Relaxed structures: Cu

In pure Cu, one Cu atom in 36 was replaced by Co or Au. All runs used one cell of 36 atoms, in which the atoms and the lattice relaxed.

Co substituting for Cu in Cu (P63/mmc), 1 in 36, spin-polarized, relaxed in PBEsol (VASP):
{"group": "P-6m2", "cell": {"a": 7.547, "c": 8.271}, "sites": [["Co", "1a", 0, 0, 0], ["Cu", "1b", 0, 0, 0.5], ["Cu", "1c", "1/3", "2/3", 0], ["Cu", "1d", "1/3", "2/3", 0.5], ["Cu", "1e", "2/3", "1/3", 0], ["Cu", "1f", "2/3", "1/3", 0.5], ["Cu", "6l", 0.0002, 0.3319, 0], ["Cu", "6m", 0.0004, 0.3336, 0.5], ["Cu", "6n", 0.1104, 0.2208, 0.2489], ["Cu", "6n", 0.1111, 0.5555, 0.2494], ["Cu", "6n", 0.4446, 0.2223, 0.2498]]}

Au substituting for Cu in Cu (P63/mmc), 1 in 36, relaxed in PBEsol (VASP):
{"group": "P-6m2", "cell": {"a": 7.577, "c": 8.357}, "sites": [["Au", "1a", 0, 0, 0], ["Cu", "1b", 0, 0, 0.5], ["Cu", "1c", "1/3", "2/3", 0], ["Cu", "1d", "1/3", "2/3", 0.5], ["Cu", "1e", "2/3", "1/3", 0], ["Cu", "1f", "2/3", "1/3", 0.5], ["Cu", "6l", 0.0002, 0.3396, 0], ["Cu", "6m", 0.3346, 0.0009, 0.5], ["Cu", "6n", 0.1114, 0.5557, 0.251], ["Cu", "6n", 0.1131, 0.2262, 0.256], ["Cu", "6n", 0.445, 0.2225, 0.2501]]}
